Trigonal Co3Au3O8 from first principles

The starting structure is that of Pt3O4 (Pm-3n), with Pt replaced by equal parts of Co and Au in one ordered arrangement.

Method
The geometry is from PBE (GPAW, 800 eV cutoff) under symmetry constraints. Values from the machine-learned potential PET-OMat-S follow a separate relaxation.

Computing times, on virtual CPUs of a shared server
Method | k-points | One run
PBE (GPAW) | 6×6×6 | 6.2 min on 8 CPUs
PET-OMat-S | n/a | under 1 s on 1 CPU
One run is the wall time to compute the 14-atom cell from scratch, at fixed geometry with those k-points, plus any analysis of its bands, orbitals and charges, which differs between methods.

The density of states is a broadened average over interpolated bands, and can be 20% or more from the value at the Fermi level itself. PBE often misses the gap of magnetic compounds like this one. The spins were started parallel, and another order may lie lower.

Structure
The crystal is trigonal (R32). Its primitive cell in extended XYZ format, in Å:
14
Lattice="3.922 2.2644 3.219 -3.922 2.2644 3.219 0 -4.5288 3.219" pbc="T T T"
O -2.054 -0.97 3.219
O 0.187 2.264 3.219
O 1.868 -1.294 3.219
O 0 0 0
O 1.883 -3.261 4.829
O -3.766 0 4.829
O 0 0 4.829
O 1.883 3.261 4.829
Co 0.952 1.65 4.829
Co -1.905 0 4.829
Co 0.952 -1.65 4.829
Au 2.906 0.504 3.219
Au -1.889 2.264 3.219
Au -1.016 -2.768 3.219

Properties
Property | PBE | PET-OMat-S
Formation energy (eV/atom) | −0.297 | n/a
Spin moment per atom (μB) | 0.33 | n/a
Volume per atom (Å³) | 12.25 | 12.53
Bulk modulus (GPa) | n/a | 115
Density of states within 0.4 eV of E_F (states/eV per atom) | 0.76 | n/a

It has no band gap in PBE, and the states at the Fermi level are mainly Co d. In VASP, PBE gives a formation energy of −0.388 eV/atom and a volume per atom of 11.98 Å³.

Stability
At 0 K, PET-OMat-S finds it unstable, with imaginary vibration at the zone centre (down to 117i cm⁻¹).